Relaxed structures: VPt2S6

In VPt2S6, the spins of the V atoms were started parallel, alternating in sign from one plane of V to the next, or absent. Indices refer to the conventional cell of the ordered crystal (R-3). On the hexagonal axes of the simpler crystal in which V and Pt aren't told apart, (0001) is of the type {0001} and (10-10) is of the type {11-20}. The atoms, the lattice and the sizes of the moments relaxed in each state.

VPt2S6 (R-3), spins ferromagnetic, unstable to distortion according to a learned potential, relaxed in r2SCAN+rVV10:
{"group": "R-3", "cell": {"a": 6.05, "c": 15.713}, "sites": [["Pt", "6c", 0, 0, 0.3339], ["S", "18f", 0.0003, 0.3322, 0.7485], ["V", "3a", 0, 0, 0]]}

VPt2S6 (R-3), spins ferromagnetic, unstable to distortion according to a learned potential, relaxed in rVV10:
{"group": "R-3", "cell": {"a": 6.148, "c": 15.675}, "sites": [["Pt", "6c", 0, 0, 0.3338], ["S", "18f", 0.0012, 0.3315, 0.9168], ["V", "3a", 0, 0, 0]]}

VPt2S6 (R-3), spins alternating (0001) planes, relaxed in r2SCAN+rVV10:
{"group": "R-3", "cell": {"a": 6.06, "c": 15.643}, "sites": [["Pt", "6c", 0, 0, 0.3338], ["S", "18f", 0.0002, 0.3321, 0.2514], ["V", "3a", 0, 0, 0]]}

VPt2S6 (R-3), spins alternating (0001) planes, relaxed in rVV10:
{"group": "R-3", "cell": {"a": 6.151, "c": 15.673}, "sites": [["Pt", "6c", 0, 0, 0.3338], ["S", "18f", 0.0011, 0.3318, 0.9169], ["V", "3a", 0, 0, 0]]}

VPt2S6 (started in R-3), spins alternating (10-10) planes, relaxed in r2SCAN+rVV10:
{"group": "P-1", "cell": {"a": 5.972, "b": 6.025, "c": 6.352, "alpha": 90.55, "beta": 117.88, "gamma": 119.18}, "sites": [["Pt", "2i", 0.3315, 0.6679, 0.9984], ["S", "2i", 0.1676, 0.4182, 0.2441], ["S", "2i", 0.1747, 0.2556, 0.7594], ["S", "2i", 0.4958, 0.0819, 0.2453], ["V", "1a", 0, 0, 0]]}

VPt2S6 (started in R-3), spins alternating (10-10) planes, relaxed in rVV10:
{"group": "P-1", "cell": {"a": 6.111, "b": 6.138, "c": 6.296, "alpha": 61.07, "beta": 61.52, "gamma": 60.7}, "sites": [["Pt", "2i", 0.3335, 0.333, 0.9983], ["S", "2i", 0.0835, 0.753, 0.7499], ["S", "2i", 0.2509, 0.5816, 0.2489], ["S", "2i", 0.4131, 0.081, 0.7496], ["V", "1a", 0, 0, 0]]}

VPt2S6 (started in R-3), spins alternating (10-11) planes, relaxed in r2SCAN+rVV10:
{"group": "P-1", "cell": {"a": 5.99, "b": 6.003, "c": 6.356, "alpha": 62.34, "beta": 62.08, "gamma": 60.9}, "sites": [["Pt", "2i", 0.3324, 0.3321, 0.9985], ["S", "2i", 0.0762, 0.4178, 0.7554], ["S", "2i", 0.2528, 0.9167, 0.245], ["S", "2i", 0.4149, 0.745, 0.7603], ["V", "1a", 0, 0, 0]]}

VPt2S6 (started in R-3), spins alternating (10-11) planes, relaxed in rVV10:
{"group": "P-1", "cell": {"a": 6.101, "b": 6.155, "c": 6.299, "alpha": 61.1, "beta": 61.35, "gamma": 60.53}, "sites": [["Pt", "2i", 0.3342, 0.3325, 0.9983], ["S", "2i", 0.0847, 0.7511, 0.7507], ["S", "2i", 0.2489, 0.5817, 0.2489], ["S", "2i", 0.4136, 0.082, 0.7484], ["V", "1a", 0, 0, 0]]}

VPt2S6 (R-3), no spin, relaxed in r2SCAN+rVV10:
{"group": "R-3", "cell": {"a": 6.018, "c": 16.049}, "sites": [["Pt", "6c", 0, 0, 0.3337], ["S", "18f", 0.0009, 0.3315, 0.9195], ["V", "3a", 0, 0, 0]]}

VPt2S6 (R-3), no spin, relaxed in rVV10:
{"group": "R-3", "cell": {"a": 6.132, "c": 15.79}, "sites": [["Pt", "6c", 0, 0, 0.3337], ["S", "18f", 0.0009, 0.3294, 0.9173], ["V", "3a", 0, 0, 0]]}
